Relaxed structures: W5Mo3

Films of W5Mo3 with (110) faces were cut to different thicknesses. Each has the bulk's composition, and bare surfaces. The in-plane lattice was held at the bulk's, and all atoms relaxed.

The (110) surface of W5Mo3 (P4/mmm), 4.4 Å film, relaxed in r2SCAN:
16
Lattice="12.6498 0 0 0 4.4712 0 0 0 15.2234" pbc="T T F"
Mo 1.592 0 6.564
W 4.75 0 6.59
W 7.9 0 6.59
Mo 11.058 0 6.564
W 0 2.236 6.634
W 3.158 2.236 6.607
Mo 6.325 2.236 6.582
W 9.492 2.236 6.607
W 0 0 8.589
W 3.158 0 8.617
Mo 6.325 0 8.642
W 9.492 0 8.617
W 4.75 2.236 8.633
W 7.9 2.236 8.633
Mo 1.592 2.236 8.66
Mo 11.058 2.236 8.66

The (110) surface of W5Mo3 (P4/mmm), 4.4 Å film, relaxed in PBEsol:
16
Lattice="12.5803 0 0 0 4.4463 0 0 0 15.2234" pbc="T T F"
Mo 1.583 0 6.573
W 4.724 0 6.594
W 7.856 0 6.594
Mo 10.997 0 6.573
W 0 2.223 6.634
W 3.14 2.223 6.607
Mo 6.29 2.223 6.587
W 9.441 2.223 6.607
W 0 0 8.589
W 3.14 0 8.616
Mo 6.29 0 8.636
W 9.441 0 8.616
W 4.724 2.223 8.629
W 7.856 2.223 8.629
Mo 1.583 2.223 8.65
Mo 10.997 2.223 8.65

The (110) surface of W5Mo3 (P4/mmm), 6.7 Å film, relaxed in r2SCAN:
24
Lattice="12.6498 0 0 0 4.4712 0 0 0 17.4468" pbc="T T F"
Mo 1.584 0 6.541
Mo 11.065 0 6.541
Mo 6.325 2.236 6.537
W 4.736 0 6.57
W 7.913 0 6.57
W 0 2.236 6.589
W 3.169 2.236 6.582
W 9.481 2.236 6.582
W 0 0 8.723
W 3.161 0 8.723
Mo 6.325 0 8.723
W 9.489 0 8.723
Mo 1.577 2.236 8.723
W 4.747 2.236 8.723
W 7.903 2.236 8.723
Mo 11.072 2.236 8.723
Mo 1.584 0 10.906
W 4.736 0 10.877
W 7.913 0 10.877
Mo 11.065 0 10.906
W 0 2.236 10.858
W 3.169 2.236 10.864
Mo 6.325 2.236 10.909
W 9.481 2.236 10.864

The (110) surface of W5Mo3 (P4/mmm), 6.7 Å film, relaxed in PBEsol:
24
Lattice="12.5803 0 0 0 4.4463 0 0 0 17.4468" pbc="T T F"
Mo 1.574 0 6.555
W 4.713 0 6.577
W 7.867 0 6.577
Mo 11.006 0 6.555
W 0 2.223 6.597
W 3.149 2.223 6.589
Mo 6.29 2.223 6.553
W 9.431 2.223 6.589
W 0 0 8.723
W 3.142 0 8.723
Mo 6.29 0 8.723
W 9.438 0 8.723
Mo 1.57 2.223 8.723
W 4.721 2.223 8.723
W 7.859 2.223 8.723
Mo 11.01 2.223 8.723
W 0 2.223 10.849
Mo 1.574 0 10.891
W 4.713 0 10.87
W 7.867 0 10.87
Mo 11.006 0 10.891
W 3.149 2.223 10.858
Mo 6.29 2.223 10.894
W 9.431 2.223 10.858

The (110) surface of W5Mo3 (P4/mmm), 8.9 Å film, relaxed in r2SCAN:
32
Lattice="12.6498 0 0 0 4.4712 0 0 0 19.6701" pbc="T T F"
Mo 1.589 0 6.534
Mo 11.061 0 6.534
Mo 6.325 2.236 6.527
W 4.743 0 6.562
W 7.906 0 6.562
W 0 2.236 6.58
W 3.168 2.236 6.568
W 9.481 2.236 6.568
W 0 0 8.705
W 3.158 0 8.709
Mo 6.325 0 8.709
W 9.492 0 8.709
Mo 1.579 2.236 8.714
W 4.747 2.236 8.71
W 7.903 2.236 8.71
Mo 11.07 2.236 8.714
Mo 1.579 0 10.957
W 4.747 0 10.96
W 7.903 0 10.96
Mo 11.07 0 10.957
W 0 2.236 10.965
W 3.158 2.236 10.961
Mo 6.325 2.236 10.961
W 9.492 2.236 10.961
W 0 0 13.09
W 3.168 0 13.102
Mo 6.325 0 13.144
W 9.481 0 13.102
Mo 1.589 2.236 13.136
W 4.743 2.236 13.108
W 7.906 2.236 13.108
Mo 11.061 2.236 13.136

The (110) surface of W5Mo3 (P4/mmm), 8.9 Å film, relaxed in PBEsol:
32
Lattice="12.5803 0 0 0 4.4463 0 0 0 19.6701" pbc="T T F"
Mo 6.29 2.223 6.549
Mo 1.581 0 6.557
W 4.719 0 6.581
W 7.862 0 6.581
Mo 11 0 6.557
W 0 2.223 6.598
W 3.146 2.223 6.584
W 9.434 2.223 6.584
W 0 0 8.716
W 3.139 0 8.718
Mo 6.29 0 8.719
W 9.441 0 8.718
Mo 1.571 2.223 8.722
W 4.722 2.223 8.72
W 7.859 2.223 8.72
Mo 11.009 2.223 8.722
Mo 1.571 0 10.948
Mo 11.009 0 10.948
W 4.722 0 10.95
W 7.859 0 10.95
W 0 2.223 10.954
W 3.139 2.223 10.952
Mo 6.29 2.223 10.952
W 9.441 2.223 10.952
W 0 0 13.072
W 3.146 0 13.086
Mo 6.29 0 13.122
W 9.434 0 13.086
Mo 1.581 2.223 13.113
W 4.719 2.223 13.09
W 7.862 2.223 13.09
Mo 11 2.223 13.113

The (110) surface of W5Mo3 (P4/mmm), 11.1 Å film, relaxed in r2SCAN:
40
Lattice="12.6498 0 0 0 4.4712 0 0 0 21.8935" pbc="T T F"
Mo 1.586 0 6.539
Mo 11.063 0 6.539
Mo 6.325 2.236 6.532
W 4.742 0 6.566
W 7.908 0 6.566
W 0 2.236 6.58
W 3.168 2.236 6.574
W 9.482 2.236 6.574
W 0 0 8.697
W 3.159 0 8.706
Mo 6.325 0 8.699
W 9.49 0 8.706
Mo 1.579 2.236 8.706
W 4.747 2.236 8.707
W 7.903 2.236 8.707
Mo 11.071 2.236 8.706
Mo 1.577 0 10.947
W 4.744 0 10.947
W 7.906 0 10.947
Mo 11.073 0 10.947
W 0 2.236 10.947
W 3.16 2.236 10.947
Mo 6.325 2.236 10.947
W 9.489 2.236 10.947
W 0 0 13.196
W 3.159 0 13.187
Mo 6.325 0 13.194
W 9.49 0 13.187
Mo 1.579 2.236 13.187
W 4.747 2.236 13.187
W 7.903 2.236 13.187
Mo 11.071 2.236 13.187
W 4.742 0 15.328
W 7.908 0 15.328
W 0 2.236 15.313
W 3.168 2.236 15.32
W 9.482 2.236 15.32
Mo 1.586 0 15.354
Mo 11.063 0 15.354
Mo 6.325 2.236 15.361

The (110) surface of W5Mo3 (P4/mmm), 11.1 Å film, relaxed in PBEsol:
40
Lattice="12.5803 0 0 0 4.4463 0 0 0 21.8935" pbc="T T F"
Mo 1.578 0 6.566
W 4.718 0 6.586
W 7.862 0 6.586
Mo 11.002 0 6.566
W 0 2.223 6.599
W 3.147 2.223 6.592
Mo 6.29 2.223 6.556
W 9.433 2.223 6.592
W 0 0 8.711
W 3.14 0 8.719
Mo 6.29 0 8.712
W 9.44 0 8.719
Mo 1.57 2.223 8.72
W 4.721 2.223 8.719
W 7.859 2.223 8.719
Mo 11.01 2.223 8.72
Mo 1.568 0 10.947
W 4.719 0 10.947
W 7.861 0 10.947
Mo 11.012 0 10.947
W 0 2.223 10.947
W 3.141 2.223 10.947
Mo 6.29 2.223 10.947
W 9.439 2.223 10.947
W 0 0 13.183
W 3.14 0 13.175
Mo 6.29 0 13.181
W 9.44 0 13.175
Mo 1.57 2.223 13.174
W 4.721 2.223 13.174
W 7.859 2.223 13.174
Mo 11.01 2.223 13.174
Mo 1.578 0 15.328
W 4.718 0 15.307
W 7.862 0 15.307
Mo 11.002 0 15.328
W 0 2.223 15.294
W 3.147 2.223 15.302
Mo 6.29 2.223 15.338
W 9.433 2.223 15.302
